Relaxed structures: K4Ta3BiO12

In K4Ta3BiO12, a fraction x of the K atoms was replaced by Cs. Every composition used one cell of 20 atoms with 4 of these sites, and the atoms and the lattice relaxed.

K4Ta3BiO12 (Im-3m), relaxed in PBEsol (VASP):
{"group": "Im-3m", "cell": {"a": 8.062}, "sites": [["Bi", "2a", 0, 0, 0], ["K", "8c", 0.25, 0.25, 0.25], ["O", "12d", 0, 0.25, 0.5], ["O", "12e", 0, 0, 0.2574], ["Ta", "6b", 0, 0, 0.5]]}

CsK3Ta3BiO12 (R-3m), unstable to distortion according to a learned potential, relaxed in PBEsol (VASP):
{"group": "R-3m", "cell": {"a": 11.505, "c": 6.999}, "sites": [["Bi", "3a", 0, 0, 0], ["Cs", "3b", 0, 0, 0.5], ["K", "9d", 0, 0.5, 0.5], ["O", "18g", 0, 0.2518, 0.5], ["O", "18h", 0.0876, 0.1752, 0.1657], ["Ta", "9e", 0, 0.5, 0]]}

Cs2K2Ta3BiO12 (Fmmm), unstable to distortion according to a learned potential, relaxed in PBEsol (VASP):
{"group": "Fmmm", "cell": {"a": 8.165, "b": 11.53, "c": 11.602}, "sites": [["Bi", "4a", 0, 0, 0], ["Cs", "8e", 0.25, 0.25, 0], ["K", "8d", 0.25, 0, 0.25], ["O", "8f", 0.25, 0.25, 0.25], ["O", "8g", 0.2411, 0, 0.5], ["O", "16m", 0, 0.1232, 0.3732], ["O", "16m", 0, 0.1249, 0.1339], ["Ta", "4b", 0, 0, 0.5], ["Ta", "8c", 0, 0.25, 0.25]]}

Cs3KTa3BiO12 (R-3m), unstable to distortion according to a learned potential, relaxed in PBEsol (VASP):
{"group": "R-3m", "cell": {"a": 11.629, "c": 7.146}, "sites": [["Bi", "3a", 0, 0, 0], ["Cs", "9d", 0, 0.5, 0.5], ["K", "3b", 0, 0, 0.5], ["O", "18g", 0, 0.2483, 0.5], ["O", "18h", 0.0852, 0.1704, 0.1792], ["Ta", "9e", 0, 0.5, 0]]}

Cs4Ta3BiO12 (Im-3m), unstable to distortion according to a learned potential, relaxed in PBEsol (VASP):
{"group": "Im-3m", "cell": {"a": 8.299}, "sites": [["Bi", "2a", 0, 0, 0], ["Cs", "8c", 0.25, 0.25, 0.25], ["O", "12d", 0, 0.25, 0.5], ["O", "12e", 0, 0, 0.2621], ["Ta", "6b", 0, 0, 0.5]]}
